Relaxed structures: WMoRuCu

Hydrostatic pressure was applied to WMoRuCu. The atoms and the lattice relaxed at each pressure.

WMoRuCu (Pmm2), at 2.5 GPa, relaxed in r2SCAN (VASP):
{"group": "Pmm2", "cell": {"a": 2.75, "b": 4.338, "c": 4.726}, "sites": [["Cu", "1c", 0.5, 0, 0.6689], ["Mo", "1b", 0, 0.5, 0.8217], ["Ru", "1d", 0.5, 0.5, 0.3418], ["W", "1a", 0, 0, 0.1675]]}

WMoRuCu (Pmm2), at 2.5 GPa, relaxed in PBEsol (VASP):
{"group": "Pmm2", "cell": {"a": 2.734, "b": 4.322, "c": 4.694}, "sites": [["Cu", "1c", 0.5, 0, 0.6694], ["Mo", "1b", 0, 0.5, 0.8219], ["Ru", "1d", 0.5, 0.5, 0.3406], ["W", "1a", 0, 0, 0.1681]]}

WMoRuCu (Pmm2), at 5 GPa, relaxed in r2SCAN (VASP):
{"group": "Pmm2", "cell": {"a": 2.742, "b": 4.327, "c": 4.711}, "sites": [["Cu", "1c", 0.5, 0, 0.6689], ["Mo", "1b", 0, 0.5, 0.8217], ["Ru", "1d", 0.5, 0.5, 0.3418], ["W", "1a", 0, 0, 0.1676]]}

WMoRuCu (Pmm2), at 5 GPa, relaxed in PBEsol (VASP):
{"group": "Pmm2", "cell": {"a": 2.726, "b": 4.311, "c": 4.68}, "sites": [["Cu", "1c", 0.5, 0, 0.6693], ["Mo", "1b", 0, 0.5, 0.8219], ["Ru", "1d", 0.5, 0.5, 0.3406], ["W", "1a", 0, 0, 0.1681]]}

WMoRuCu (Pmm2), at 7.5 GPa, relaxed in r2SCAN (VASP):
{"group": "Pmm2", "cell": {"a": 2.734, "b": 4.317, "c": 4.697}, "sites": [["Cu", "1c", 0.5, 0, 0.6689], ["Mo", "1b", 0, 0.5, 0.8217], ["Ru", "1d", 0.5, 0.5, 0.3418], ["W", "1a", 0, 0, 0.1676]]}

WMoRuCu (Pmm2), at 7.5 GPa, relaxed in PBEsol (VASP):
{"group": "Pmm2", "cell": {"a": 2.718, "b": 4.3, "c": 4.666}, "sites": [["Cu", "1c", 0.5, 0, 0.6693], ["Mo", "1b", 0, 0.5, 0.8219], ["Ru", "1d", 0.5, 0.5, 0.3406], ["W", "1a", 0, 0, 0.1682]]}

WMoRuCu (Pmm2), at 10 GPa, relaxed in r2SCAN (VASP):
{"group": "Pmm2", "cell": {"a": 2.727, "b": 4.307, "c": 4.683}, "sites": [["Cu", "1c", 0.5, 0, 0.6689], ["Mo", "1b", 0, 0.5, 0.8217], ["Ru", "1d", 0.5, 0.5, 0.3417], ["W", "1a", 0, 0, 0.1677]]}

WMoRuCu (Pmm2), at 10 GPa, relaxed in PBEsol (VASP):
{"group": "Pmm2", "cell": {"a": 2.711, "b": 4.29, "c": 4.653}, "sites": [["Cu", "1c", 0.5, 0, 0.6693], ["Mo", "1b", 0, 0.5, 0.8219], ["Ru", "1d", 0.5, 0.5, 0.3406], ["W", "1a", 0, 0, 0.1682]]}
